Cubic Cu4InBi from first principles

This crystal was derived from Au4InSn (R3; itself made from Au5Sn by substitution) by replacing Sn by Bi, then replacing Au by Cu.

Method
PBEsol: plane-wave DFT (VASP), gave the structure
PET-OMat-S: machine-learned potential, relaxed for itself

Computing times, on virtual CPUs of a shared server
Method | k-points | One run
PBEsol (VASP) | 8×8×8 | 2 min on 1 CPU
PET-OMat-S | n/a | under 1 s on 1 CPU
One run is the wall time to compute the 6-atom cell from scratch, at fixed geometry with those k-points, plus any analysis of its bands, orbitals and charges, which differs between methods.

Properties
Method | Formation energy (eV/atom) | Volume per atom (Å³) | Bulk modulus (GPa)
PBEsol | 0.073 | 15.70 | n/a
PET-OMat-S | 0.093 | 16.51 | 90

It has no band gap in PBEsol.

Stability
At 0 K, PET-OMat-S finds no imaginary vibration in a supercell of 48 atoms. In PBEsol it is unstable against its elements.

Structure
Cubic, F-43m (No. 216), with a = 7.223 Å
In 4d (1/4, 1/4, 3/4)
Bi 4a (0, 0, 0)
Cu 16e (0.124, 0.124, 0.376)